Relaxed structures: TaRuCu3Pt

The Pt and Cu atoms of TaRuCu3Pt were arranged in different patterns on the sites that they share. All patterns used one cell of 12 atoms with 8 of these sites, and the atoms and the lattice relaxed.

TaRuCu3Pt (R3m), relaxed in r2SCAN (our DFT code):
{"group": "R3m", "cell": {"a": 4.786, "c": 12.205}, "sites": [["Cu", "9b", 0.0013, 0.5007, 0.1269], ["Pt", "3a", 0, 0, 0.6274], ["Ru", "3a", 0, 0, 0.2454], ["Ta", "3a", 0, 0, 0.9964]]}

TaRuCu3Pt (Cc), relaxed in PBEsol (GPAW):
{"group": "Cc", "cell": {"a": 8.382, "b": 4.933, "c": 8.272, "beta": 110.51}, "sites": [["Cu", "4a", 0.0604, 0.4926, 0.6785], ["Cu", "4a", 0.0641, 0.277, 0.9294], ["Cu", "4a", 0.3115, 0.2589, 0.1835], ["Pt", "4a", 0.0588, 0.0074, 0.1789], ["Ru", "4a", 0.371, 0.2434, 0.8668], ["Ta", "4a", 0.2463, 0.2337, 0.4992]]}

TaRuCu3Pt (Cm), Cm order with 42% unlike pairs, relaxed in PBEsol (GPAW):
{"group": "Cm", "cell": {"a": 8.478, "b": 4.743, "c": 8.394, "beta": 108.4}, "sites": [["Cu", "2a", 0.0651, 0, 0.6893], ["Cu", "2a", 0.3003, 0, 0.9265], ["Cu", "4b", 0.3025, 0.2493, 0.1712], ["Cu", "4b", 0.3145, 0.2488, 0.6905], ["Pt", "2a", 0.0542, 0.5, 0.175], ["Pt", "2a", 0.3206, 0.5, 0.4352], ["Ru", "2a", 0.1194, 0.5, 0.8603], ["Ru", "2a", 0.1274, 0, 0.3754], ["Ta", "2a", 0.0072, 0.5, 0.4959], ["Ta", "2a", 0.4961, 0.5, 0.9917]]}

TaRuCu3Pt (Cm), Cm order with 33% unlike pairs, relaxed in r2SCAN (our DFT code):
{"group": "Cm", "cell": {"a": 8.326, "b": 5.083, "c": 8.246, "beta": 111.21}, "sites": [["Cu", "2a", 0.0613, 0, 0.6833], ["Cu", "2a", 0.062, 0.5, 0.1817], ["Cu", "2a", 0.3065, 0.5, 0.4381], ["Cu", "2a", 0.3204, 0, 0.9201], ["Cu", "4b", 0.3097, 0.2543, 0.6817], ["Pt", "4b", 0.3099, 0.2512, 0.1764], ["Ru", "2a", 0.1178, 0.5, 0.845], ["Ru", "2a", 0.1309, 0, 0.382], ["Ta", "2a", 0.4892, 0, 0.5026], ["Ta", "2a", 0.4968, 0.5, 0.0037]]}

TaRuCu3Pt (Cm), Cm order with 33% unlike pairs, relaxed in PBEsol (GPAW):
{"group": "Cm", "cell": {"a": 8.313, "b": 5.059, "c": 8.223, "beta": 111.03}, "sites": [["Cu", "2a", 0.1807, 0.5, 0.0795], ["Cu", "2a", 0.1939, 0, 0.562], ["Cu", "2a", 0.4381, 0, 0.819], ["Cu", "2a", 0.439, 0.5, 0.3173], ["Cu", "4b", 0.1905, 0.2465, 0.3185], ["Pt", "4b", 0.1895, 0.2487, 0.8227], ["Ru", "2a", 0.3705, 0.5, 0.6198], ["Ru", "2a", 0.3816, 0, 0.1521], ["Ta", "2a", 0.002, 0, 0.9972], ["Ta", "2a", 0.01, 0.5, 0.4982]]}
